Relaxed structures: Sc3PtAu2

In Sc3PtAu2, every Sc atom was replaced by Al, Ti or Lu. Each began in the structure of Sc3PtAu2, and the atoms and the lattice relaxed within its symmetry.

Sc3PtAu2 (P4/mmm), relaxed in LDA (our DFT code):
{"group": "P4/mmm", "cell": {"a": 3.298, "c": 9.818}, "sites": [["Au", "2h", 0.5, 0.5, 0.1713], ["Pt", "1d", 0.5, 0.5, 0.5], ["Sc", "1a", 0, 0, 0], ["Sc", "2g", 0, 0, 0.3409]]}

Sc3PtAu2 (P4/mmm), relaxed in HSE06 (our DFT code):
{"group": "P4/mmm", "cell": {"a": 3.371, "c": 9.992}, "sites": [["Au", "2h", 0.5, 0.5, 0.1731], ["Pt", "1d", 0.5, 0.5, 0.5], ["Sc", "1a", 0, 0, 0], ["Sc", "2g", 0, 0, 0.3426]]}

Al3PtAu2 (P4/mmm), unstable to distortion according to a learned potential, relaxed in PBEsol (VASP):
{"group": "P4/mmm", "cell": {"a": 3.124, "c": 9.452}, "sites": [["Al", "1a", 0, 0, 0], ["Al", "2g", 0, 0, 0.3451], ["Au", "2h", 0.5, 0.5, 0.1708], ["Pt", "1d", 0.5, 0.5, 0.5]]}

Al3PtAu2 (P4/mmm), unstable to distortion according to a learned potential, relaxed in LDA (our DFT code):
{"group": "P4/mmm", "cell": {"a": 3.105, "c": 9.361}, "sites": [["Al", "1a", 0, 0, 0], ["Al", "2g", 0, 0, 0.345], ["Au", "2h", 0.5, 0.5, 0.1708], ["Pt", "1d", 0.5, 0.5, 0.5]]}

Al3PtAu2 (P4/mmm), unstable to distortion according to a learned potential, relaxed in HSE06 (our DFT code):
{"group": "P4/mmm", "cell": {"a": 3.191, "c": 9.128}, "sites": [["Al", "1a", 0, 0, 0], ["Al", "2g", 0, 0, 0.3454], ["Au", "2h", 0.5, 0.5, 0.17], ["Pt", "1d", 0.5, 0.5, 0.5]]}

Ti3PtAu2 (P4/mmm), spin-polarized, unstable to distortion according to a learned potential, relaxed in PBEsol (VASP):
{"group": "P4/mmm", "cell": {"a": 3.212, "c": 9.461}, "sites": [["Au", "2h", 0.5, 0.5, 0.1737], ["Pt", "1d", 0.5, 0.5, 0.5], ["Ti", "1a", 0, 0, 0], ["Ti", "2g", 0, 0, 0.3446]]}

Ti3PtAu2 (P4/mmm), spin-polarized, unstable to distortion according to a learned potential, relaxed in HSE06 (our DFT code):
{"group": "P4/mmm", "cell": {"a": 3.299, "c": 9.335}, "sites": [["Au", "2h", 0.5, 0.5, 0.1823], ["Pt", "1d", 0.5, 0.5, 0.5], ["Ti", "1a", 0, 0, 0], ["Ti", "2g", 0, 0, 0.3464]]}

Lu3PtAu2 (P4/mmm), relaxed in PBEsol (VASP):
{"group": "P4/mmm", "cell": {"a": 3.431, "c": 10.433}, "sites": [["Au", "2h", 0.5, 0.5, 0.1686], ["Lu", "1a", 0, 0, 0], ["Lu", "2g", 0, 0, 0.3412], ["Pt", "1d", 0.5, 0.5, 0.5]]}

Lu3PtAu2 (P4/mmm), relaxed in LDA (our DFT code):
{"group": "P4/mmm", "cell": {"a": 3.392, "c": 10.322}, "sites": [["Au", "2h", 0.5, 0.5, 0.1686], ["Lu", "1a", 0, 0, 0], ["Lu", "2g", 0, 0, 0.3411], ["Pt", "1d", 0.5, 0.5, 0.5]]}

Lu3PtAu2 (P4/mmm), relaxed in HSE06 (our DFT code):
{"group": "P4/mmm", "cell": {"a": 3.495, "c": 10.511}, "sites": [["Au", "2h", 0.5, 0.5, 0.1686], ["Lu", "1a", 0, 0, 0], ["Lu", "2g", 0, 0, 0.3422], ["Pt", "1d", 0.5, 0.5, 0.5]]}

Ti3PtAu2 (P4/mmm), held on the lattice of Sc3PtAu2, relaxed in r2SCAN (our DFT code):
{"group": "P4/mmm", "cell": {"a": 3.356, "c": 10.013}, "sites": [["Au", "2h", 0.5, 0.5, 0.179], ["Pt", "1d", 0.5, 0.5, 0.5], ["Ti", "1a", 0, 0, 0], ["Ti", "2g", 0, 0, 0.3502]]}

Ti3PtAu2 (P4/mmm), held on the lattice of Sc3PtAu2, relaxed in PBEsol (VASP):
{"group": "P4/mmm", "cell": {"a": 3.33, "c": 9.933}, "sites": [["Au", "2h", 0.5, 0.5, 0.1746], ["Pt", "1d", 0.5, 0.5, 0.5], ["Ti", "1a", 0, 0, 0], ["Ti", "2g", 0, 0, 0.3491]]}

Ti3PtAu2 (P4/mmm), held on the lattice of Sc3PtAu2, relaxed in LDA (our DFT code):
{"group": "P4/mmm", "cell": {"a": 3.298, "c": 9.817}, "sites": [["Au", "2h", 0.5, 0.5, 0.1738], ["Pt", "1d", 0.5, 0.5, 0.5], ["Ti", "1a", 0, 0, 0], ["Ti", "2g", 0, 0, 0.3485]]}

Ti3PtAu2 (P4/mmm), held on the lattice of Sc3PtAu2, relaxed in HSE06 (our DFT code):
{"group": "P4/mmm", "cell": {"a": 3.371, "c": 9.992}, "sites": [["Au", "2h", 0.5, 0.5, 0.1905], ["Pt", "1d", 0.5, 0.5, 0.5], ["Ti", "1a", 0, 0, 0], ["Ti", "2g", 0, 0, 0.3499]]}
